Monoclinic La2Zn3Hg5 from first principles

La2Zn3Hg5 was derived from LaZn4 (Cmcm) by replacing 62.5% of the Zn by Ag in an ordered pattern, then replacing Ag by Hg.

VASP relaxed the cell in r2SCAN, with PBE PAW potentials (Zn, La, Hg), a 450 eV cutoff, Gaussian smearing of 0.1 eV. A copy was also relaxed with PBEsol (VASP) and the machine-learned potential MACE-MPA-0.

Computing times, on virtual CPUs of a shared Intel Xeon server
Method | k-points | One run
r2SCAN (VASP) | 6×6×5 | not given
r2SCAN (GPAW) | 6×6×5 | 11 min on 8 CPUs
PBEsol (VASP) | 6×6×5 | not given
v2-sregTM (VASP) | 6×6×5 | not given
MACE-MPA-0 | n/a | under 1 s on 1 CPU
One run is the wall time to compute the 10-atom cell from scratch, at fixed geometry with those k-points, plus any analysis of its bands, orbitals and charges, which differs between methods.

A machine-learned potential finds that this structure, once disturbed, distorts and gains at least 12 meV per atom. The density of states is a broadened average over interpolated bands, and can be 20% or more from the value at the Fermi level itself.

The crystal is monoclinic (C2). Its primitive cell in extended XYZ format, in Å:
10
Lattice="-0.0335 3.3643 -5.5793 0.0335 3.3643 5.5793 6.2296 0 0.0318" pbc="T T T"
Hg 4.6 3.485 1.831
Hg 1.63 3.485 -1.799
Hg 4.584 3.237 4.609
Hg 1.646 3.237 -4.577
Hg 0 1.968 0
Zn 3.115 2.003 0.016
Zn 3.115 4.625 0.016
Zn 0 4.758 0
La 4.72 3.422 -3.02
La 1.51 3.422 3.051

Property | r2SCAN | PBEsol | MACE-MPA-0
Formation energy (eV/atom) | −0.346 | −0.346 | −0.261
Volume per atom (Å³) | 23.39 | 22.68 | 24.13
Density of states at E_F (states/eV per atom) | 0.46 | 0.50 | n/a

It has no band gap in r2SCAN.

At 0 K, MACE-MPA-0 finds it unstable, with imaginary vibration at the zone centre (down to 27i cm⁻¹).